Relaxed structures: Ge2NF

Hydrostatic pressure was applied to Ge2NF. The atoms and the lattice relaxed at each pressure.

Ge2NF (Aem2), at 1.5 GPa, relaxed in rev-vdW-DF2 (VASP):
{"group": "Aem2", "cell": {"a": 7.694, "b": 5.425, "c": 5.526}, "sites": [["F", "4a", 0, 0, 0.2669], ["Ge", "4c", 0.1845, 0.25, 0.3764], ["Ge", "4c", 0.4061, 0.25, 0.037], ["N", "4b", 0.5, 0, 0.3197]]}

Ge2NF (Aem2), at 3 GPa, relaxed in rev-vdW-DF2 (VASP):
{"group": "Aem2", "cell": {"a": 7.642, "b": 5.391, "c": 5.477}, "sites": [["F", "4a", 0, 0, 0.2687], ["Ge", "4c", 0.1853, 0.25, 0.3805], ["Ge", "4c", 0.4045, 0.25, 0.0356], ["N", "4b", 0.5, 0, 0.3153]]}

Ge2NF (Aem2), at 4.5 GPa, relaxed in rev-vdW-DF2 (VASP):
{"group": "Aem2", "cell": {"a": 7.573, "b": 5.366, "c": 5.441}, "sites": [["F", "4a", 0, 0, 0.2696], ["Ge", "4c", 0.1861, 0.25, 0.3842], ["Ge", "4c", 0.4027, 0.25, 0.034], ["N", "4b", 0.5, 0, 0.3122]]}
